Monoclinic SrCdSCl2 from first principles

This crystal was derived from Ca2SCl2 (R-3m) by replacing 50% of the Ca by Sr in an ordered pattern, then replacing Ca by Cd.

Method
Structure relaxed by r2SCAN+rVV10 in our DFT code. Also run on that structure: the hybrid HSE06 (VASP). Relaxed separately: rVV10 (our DFT code).

Computing times, on virtual CPUs of a shared AMD EPYC server
Method | k-points | One run
r2SCAN+rVV10 (our DFT code) | 6×3×3 | 52 s on 1 CPU
r2SCAN+rVV10 (VASP) | 6×3×3 | not given
rVV10 (our DFT code) | 6×3×3 | 33 s on 1 CPU
r2SCAN (GPAW) | 6×3×3 | not given
TASK (VASP) | 6×3×3 | not given
SOGGA11-X (VASP) | 3×2×2 | not given
HSE06 (VASP) | 4×2×2 | not given
One run is the wall time to compute the 10-atom cell from scratch, at fixed geometry with those k-points, plus any analysis of its bands, orbitals and charges, which differs between methods. Semilocal runs correct the energies, forces and stresses of HSE06 (VASP) for a coarse k-mesh, and a single run's time leaves them out.

The formation energy's elemental references include the S8 molecule. The HSE06 k-mesh is coarse, which can put its gap about 0.05 eV off.

Structure
The crystal is monoclinic (P2/m). Its primitive cell in fractional coordinates:
a, b, c = 4.057, 7.069, 9.397 Å; α, β, γ = 106.44°, 90°, 90°
S 0 0 0
S 0.5 0.5 0
Cl 0 0.757 0.3534
Cl 0.5 0.3242 0.326
Cl 0 0.243 0.6466
Cl 0.5 0.6758 0.674
Sr 0.5 0.091 0.7957
Sr 0.5 0.909 0.2043
Cd 0 0.6106 0.8409
Cd 0 0.3894 0.1591

Properties
Property | r2SCAN+rVV10 | HSE06 | rVV10
Band gap (eV) | 2.37 | 2.91 | 1.58
Formation energy (eV/atom) | −1.913 | n/a | −1.761
Volume per atom (Å³) | 25.85 | n/a | 26.35
Bulk modulus (GPa) | n/a | n/a | 28
Harmonic-mean electron mass (m_e) | 0.277 | 0.272 | 0.239
Harmonic-mean hole mass (m_e) | 0.81 | 0.82 | 0.68

In r2SCAN+rVV10 the gap is direct; the valence edge is mainly S p. SOGGA11-X typically makes a semiconductor's gap 1.6 eV too wide. The hybrid SOGGA11-X in the program VASP disagrees on the band gap, giving 4.60 eV. TASK in the program VASP disagrees on the harmonic-mean electron mass, giving 0.431 m_e.

Stability
At 0 K, rVV10 finds no imaginary vibration at the zone centre.